Relaxed structures: Al3B2P5

Films of Al3B2P5 with (100) faces were cut to different thicknesses. Each has the bulk's composition, and bare surfaces. Indices refer to the conventional cell of the ordered crystal (Imm2). The in-plane lattice was held at the bulk's, and all atoms relaxed.

Al3B2P5 (Imm2), relaxed in PBE (GPAW):
{"group": "Imm2", "cell": {"a": 3.583, "b": 18.49, "c": 5.096}, "sites": [["Al", "2a", 0, 0, 0.0033], ["Al", "4d", 0, 0.3874, 0.9983], ["B", "4d", 0, 0.209, 0.9854], ["P", "2b", 0, 0.5, 0.7892], ["P", "4d", 0, 0.1153, 0.788], ["P", "4d", 0, 0.2867, 0.7071]]}

The (100) surface of Al3B2P5 (Imm2), 3.6 Å film, relaxed in PBE (GPAW):
20
Lattice="5.0961 0 0 0 18.4902 0 0 0 14.7925" pbc="T T F"
P 3.383 9.245 5.931
P 3.412 2.008 6.418
P 3.412 16.482 6.418
P 3.852 5.302 6.61
P 3.852 13.189 6.61
Al 2.782 7.311 7.116
Al 2.782 11.179 7.116
B 2.855 3.722 7.154
B 2.855 14.768 7.154
Al 0.12 9.245 7.333
Al 2.668 0 7.46
B 0.306 5.523 7.639
B 0.306 12.967 7.639
Al 0.234 1.934 7.677
Al 0.234 16.556 7.677
P 1.303 3.944 8.182
P 1.303 14.547 8.182
P 0.864 7.237 8.375
P 0.864 11.253 8.375
P 0.835 0 8.862

The (100) surface of Al3B2P5 (Imm2), 5.4 Å film, relaxed in PBE (GPAW):
30
Lattice="5.0961 0 0 0 18.4902 0 0 0 16.5851" pbc="T T F"
P 3.799 9.245 6.109
P 3.553 2.12 6.211
P 3.553 16.37 6.211
P 4.037 5.214 6.536
P 4.037 13.276 6.536
Al 2.794 7.231 6.747
Al 2.794 11.259 6.747
Al 2.569 0 6.76
B 2.819 3.724 6.969
B 2.819 14.766 6.969
P 0.765 0 8.293
Al 4.789 2.121 8.293
P 1.349 3.866 8.293
B 5.089 5.435 8.293
P 0.985 7.178 8.293
Al 4.817 9.245 8.293
P 0.985 11.312 8.293
B 5.089 13.055 8.293
P 1.349 14.624 8.293
Al 4.789 16.369 8.293
B 2.819 3.724 9.617
B 2.819 14.766 9.617
Al 2.569 0 9.825
Al 2.794 7.231 9.838
Al 2.794 11.259 9.838
P 4.037 5.214 10.05
P 4.037 13.276 10.05
P 3.553 2.12 10.374
P 3.553 16.37 10.374
P 3.799 9.245 10.476

The (100) surface of Al3B2P5 (Imm2), 7.2 Å film, relaxed in PBE (GPAW):
40
Lattice="5.0961 0 0 0 18.4902 0 0 0 18.3776" pbc="T T F"
P 3.718 9.245 5.98
P 3.588 2.154 6.237
P 3.588 16.336 6.237
P 4.032 5.221 6.619
P 4.032 13.269 6.619
Al 2.815 7.245 6.807
Al 2.815 11.245 6.807
Al 2.729 0 6.873
B 2.83 3.734 7.05
B 2.83 14.756 7.05
Al 4.859 9.245 8.047
Al 4.938 2.076 8.182
P 0.985 7.179 8.247
P 0.985 11.311 8.247
Al 4.938 16.414 8.182
P 0.942 0 8.339
B 0.038 5.424 8.307
B 0.038 13.067 8.307
P 1.404 3.891 8.375
P 1.404 14.599 8.375
P 3.952 5.354 10.003
P 3.491 9.245 10.039
P 3.952 13.136 10.003
P 3.533 2.066 10.13
B 2.586 3.821 10.07
B 2.586 14.669 10.07
P 3.533 16.424 10.13
Al 2.389 7.169 10.196
Al 2.389 11.322 10.196
Al 2.311 0 10.331
B 0.282 5.511 11.328
B 0.282 12.979 11.328
Al 0.18 9.245 11.505
Al 0.267 2 11.57
Al 0.267 16.49 11.57
P 1.484 4.024 11.759
P 1.484 14.467 11.759
P 1.04 7.091 12.141
P 1.04 11.399 12.141
P 1.17 0 12.398
